Relaxed structures: MnGaGe

Biaxial strain was applied to MnGaGe in the (001) plane. Positive strain is tensile. The atoms and the rest of the lattice relaxed, so that the only stress is the imposed one.

MnGaGe (P4/nmm), spin-polarized, relaxed in PBEsol (GPAW):
{"group": "P4/nmm", "origin": 2, "cell": {"a": 3.892, "c": 5.764}, "sites": [["Ga", "2c", 0.25, 0.25, 0.7067], ["Ge", "2c", 0.25, 0.25, 0.2747], ["Mn", "2a", 0.25, 0.75, 0]]}

MnGaGe (P4/nmm), -2% biaxial strain in the (001) plane, spin-polarized, relaxed in PBEsol (GPAW):
{"group": "P4/nmm", "origin": 2, "cell": {"a": 3.814, "c": 5.829}, "sites": [["Ga", "2c", 0.25, 0.25, 0.7045], ["Ge", "2c", 0.25, 0.25, 0.2769], ["Mn", "2a", 0.25, 0.75, 0]]}

MnGaGe (P4/nmm), -1% biaxial strain in the (001) plane, spin-polarized, relaxed in PBEsol (GPAW):
{"group": "P4/nmm", "origin": 2, "cell": {"a": 3.853, "c": 5.795}, "sites": [["Ga", "2c", 0.25, 0.25, 0.7056], ["Ge", "2c", 0.25, 0.25, 0.2758], ["Mn", "2a", 0.25, 0.75, 0]]}

MnGaGe (P4/nmm), +1% biaxial strain in the (001) plane, spin-polarized, relaxed in PBEsol (GPAW):
{"group": "P4/nmm", "origin": 2, "cell": {"a": 3.931, "c": 5.731}, "sites": [["Ga", "2c", 0.25, 0.25, 0.7078], ["Ge", "2c", 0.25, 0.25, 0.2735], ["Mn", "2a", 0.25, 0.75, 0]]}

MnGaGe (P4/nmm), +2% biaxial strain in the (001) plane, spin-polarized, relaxed in PBEsol (GPAW):
{"group": "P4/nmm", "origin": 2, "cell": {"a": 3.97, "c": 5.696}, "sites": [["Ga", "2c", 0.25, 0.25, 0.709], ["Ge", "2c", 0.25, 0.25, 0.2721], ["Mn", "2a", 0.25, 0.75, 0]]}

MnGaGe (P4/nmm), +2% biaxial strain in the (001) plane, other dimensions held, spin-polarized, relaxed in PBEsol (GPAW):
{"group": "P4/nmm", "origin": 2, "cell": {"a": 3.97, "c": 5.764}, "sites": [["Ga", "2c", 0.25, 0.25, 0.7083], ["Ge", "2c", 0.25, 0.25, 0.2727], ["Mn", "2a", 0.25, 0.75, 0]]}
